Relaxed structures: CdSnGeO5

In CdSnGeO5, every Sn atom was replaced by Si or Zr. Each began in the structure of CdSnGeO5, and the atoms and the lattice relaxed within its symmetry.

CdSnGeO5 (C2/c), relaxed in r2SCAN+D3(BJ):
{"group": "C2/c", "cell": {"a": 6.745, "b": 8.932, "c": 7.304, "beta": 113.76}, "sites": [["Cd", "4e", 0, 0.3331, 0.75], ["Ge", "4e", 0, 0.3212, 0.25], ["O", "4e", 0, 0.0892, 0.75], ["O", "8f", 0.1173, 0.2086, 0.1242], ["O", "8f", 0.1774, 0.4468, 0.4234], ["Sn", "4a", 0, 0, 0]]}

CdSnGeO5 (C2/c), relaxed in HISS:
{"group": "C2/c", "cell": {"a": 6.852, "b": 8.853, "c": 7.34, "beta": 114.56}, "sites": [["Cd", "4e", 0, 0.3285, 0.75], ["Ge", "4e", 0, 0.3243, 0.25], ["O", "4e", 0, 0.0858, 0.75], ["O", "8f", 0.1047, 0.2119, 0.1184], ["O", "8f", 0.1813, 0.4522, 0.4124], ["Sn", "4a", 0, 0, 0]]}

CdSiGeO5 (C2/c), relaxed in PBEsol:
{"group": "C2/c", "cell": {"a": 6.434, "b": 8.529, "c": 6.75, "beta": 113.76}, "sites": [["Cd", "4e", 0, 0.3232, 0.75], ["Ge", "4e", 0, 0.3164, 0.25], ["O", "4e", 0, 0.0587, 0.75], ["O", "8f", 0.0987, 0.1978, 0.0935], ["O", "8f", 0.2031, 0.4463, 0.4227], ["Si", "4a", 0, 0, 0]]}

CdSiGeO5 (C2/c), relaxed in HISS:
{"group": "C2/c", "cell": {"a": 6.437, "b": 8.461, "c": 6.723, "beta": 114.17}, "sites": [["Cd", "4e", 0, 0.3211, 0.75], ["Ge", "4e", 0, 0.3171, 0.25], ["O", "4e", 0, 0.0566, 0.75], ["O", "8f", 0.0932, 0.1989, 0.0929], ["O", "8f", 0.2045, 0.4469, 0.4154], ["Si", "4a", 0, 0, 0]]}

CdZrGeO5 (C2/c), unstable to distortion according to a learned potential, relaxed in PBEsol:
{"group": "C2/c", "cell": {"a": 7.665, "b": 8.77, "c": 7.716, "beta": 117.76}, "sites": [["Cd", "4e", 0, 0.3163, 0.75], ["Ge", "4e", 0, 0.3443, 0.25], ["O", "4e", 0, 0.0761, 0.75], ["O", "8f", 0.0329, 0.2323, 0.0789], ["O", "8f", 0.1912, 0.4796, 0.3671], ["Zr", "4a", 0, 0, 0]]}

CdZrGeO5 (C2/c), unstable to distortion according to a learned potential, relaxed in r2SCAN:
{"group": "C2/c", "cell": {"a": 7.467, "b": 8.847, "c": 7.667, "beta": 116.42}, "sites": [["Cd", "4e", 0, 0.3201, 0.75], ["Ge", "4e", 0, 0.3399, 0.25], ["O", "4e", 0, 0.0799, 0.75], ["O", "8f", 0.0541, 0.2292, 0.0907], ["O", "8f", 0.188, 0.4721, 0.3814], ["Zr", "4a", 0, 0, 0]]}

CdZrGeO5 (C2/c), unstable to distortion according to a learned potential, relaxed in HISS:
{"group": "C2/c", "cell": {"a": 7.63, "b": 8.752, "c": 7.678, "beta": 117.77}, "sites": [["Cd", "4e", 0, 0.3171, 0.75], ["Ge", "4e", 0, 0.3438, 0.25], ["O", "4e", 0, 0.0769, 0.75], ["O", "8f", 0.0334, 0.2326, 0.0812], ["O", "8f", 0.1904, 0.4772, 0.3656], ["Zr", "4a", 0, 0, 0]]}
